Crystal record: LiAgO (F-43m)

This crystal was built from NaAgO (R3m; itself made from Na2O by substitution) by replacing Na by Li, then relaxing it anew from a structure of space group F-43m.

The geometry is from PBE (420 eV cutoff) under symmetry constraints. Values from the machine-learned potential SevenNet-0 and r2SCAN follow a separate relaxation.

Computing times, on virtual CPUs of a shared Intel Xeon (Granite Rapids) server
Method | k-points | One run
PBE | 9×9×9 | 6.9 s on 1 CPU
r2SCAN | 9×9×9 | 6 s on 1 CPU
SevenNet-0 | n/a | under 1 s on 1 CPU
One run is the wall time to compute the 3-atom cell from scratch, at fixed geometry with those k-points, plus any analysis of its bands, orbitals and charges, which differs between methods.

A machine-learned potential finds that this structure, once disturbed, distorts and gains at least 271 meV per atom.

Method | Formation energy (eV/atom) | Volume per atom (Å³) | Highest TO phonon at Γ (cm⁻¹)
PBE | −0.644 | 13.19 | 237
SevenNet-0 | −0.664 | 13.34 | 267
r2SCAN | −0.721 | 12.71 | 253

It has no band gap in PBE.

At 0 K, PBE finds it unstable, with imaginary vibration at the zone centre (down to 63i cm⁻¹). In PBE another structure, of space group I4/mmm, lies 389 meV/atom lower.

The crystal is cubic (F-43m). Its primitive cell in fractional coordinates:
a, b, c = 3.825, 3.825, 3.825 Å; α, β, γ = 60°, 60°, 60°
O 0.25 0.25 0.25
Li 0.5 0.5 0.5
Ag 0 0 0